Computed properties of Al5ZnO8 (F-43m)

This crystal was derived from Fe5ZnO8 (F-43m) by replacing Fe by Al.

We optimised the atoms and lattice with plane-wave PBEsol in VASP, keeping the symmetry. For comparison we relaxed it with the machine-learned potential MACE-MPA-0.

Computing times, on virtual CPUs of a shared server
Method | k-points | One run
PBEsol (VASP) | 6×6×6 | 65 s on 1 CPU
MACE-MPA-0 | n/a | under 1 s on 1 CPU
One run is the wall time to compute the 14-atom cell from scratch, at fixed geometry with those k-points, plus any analysis of its bands, orbitals and charges, which differs between methods.

The density of states is a broadened average over interpolated bands, and can be 20% or more from the value at the Fermi level itself.

The crystal is cubic (F-43m). Its primitive cell in POSCAR format:
Al5ZnO8
1.0
0 4.0705 4.0705
4.0705 0 4.0705
4.0705 4.0705 0
O Al Zn
8 5 1
Direct
0.1148 0.6557 0.1148
0.1148 0.1148 0.6557
0.1148 0.1148 0.1148
0.6557 0.1148 0.1148
0.0802 0.6399 0.6399
0.6399 0.6399 0.6399
0.6399 0.6399 0.0802
0.6399 0.0802 0.6399
0.25 0.25 0.25
0.3806 0.8731 0.8731
0.8731 0.8731 0.3806
0.8731 0.8731 0.8731
0.8731 0.3806 0.8731
0.5 0.5 0.5

Method | Formation energy (eV/atom) | Volume per atom (Å³) | Bulk modulus (GPa) | Density of states within 0.4 eV of E_F (states/eV per atom)
PBEsol | −2.717 | 9.63 | n/a | 0.09
MACE-MPA-0 | n/a | 9.51 | 206 | n/a

It has no band gap in PBEsol, and the states at the Fermi level are mainly O p and O s.

At 0 K, MACE-MPA-0 finds no imaginary vibration at the zone centre.